Computed properties of CrNiC2O6 (R-3)

This crystal was modelled from CoNiC2O6 (R-3; itself made from CoCO3 by substitution) by replacing Co by Cr.

Method
We optimised the atoms and lattice with plane-wave PBE in VASP, keeping the symmetry. For comparison we relaxed it with the machine-learned potential PET-OMat-S.

Computing times, on virtual CPUs of a shared server
Method | k-points | One run
PBE (VASP) | 8×8×8 | 3.5 min on 8 CPUs
PET-OMat-S | n/a | under 1 s on 1 CPU
One run is the wall time to compute the 10-atom cell from scratch, at fixed geometry with those k-points, plus any analysis of its bands, orbitals and charges, which differs between methods.

A machine-learned potential finds that this structure, once disturbed, distorts and gains at least 7 meV per atom. The density of states is a broadened average over interpolated bands, and can be 20% or more from the value at the Fermi level itself. PBE often misses the gap of magnetic compounds like this one. The formation energy's elemental references include diamond-cubic C. Bulk CrNiC2O6 was computed with one antiparallel order, which can lower its symmetry. At its relaxed geometry under PBE, the parallel order ends about 60 meV per magnetic atom higher, and no other order was tried.

Structure
{"space_group": "R-3 (No. 148, hexagonal axes)", "abc_angstrom": [4.682, 4.682, 15.153], "angles": [90, 90, 120], "sites": [["C", "6c", 0, 0, 0.2482], ["O", "18f", 0.3927, 0.0517, 0.0849], ["Cr", "3b", 0, 0, 0.5], ["Ni", "3a", 0, 0, 0]]}

Properties
Formation energy (eV/atom): PBE gives −1.277
Spin moment per atom (μB): PBE gives 0.20
Volume per atom (Å³): PBE gives 9.59, PET-OMat-S gives 9.86
Density of states at E_F (states/eV per atom): PBE gives 0.50

It has no band gap in PBE, and the states at the Fermi level are mainly Ni d and Cr d.

Stability
At 0 K, PET-OMat-S finds it unstable, with imaginary vibration at the zone centre (down to 98i cm⁻¹).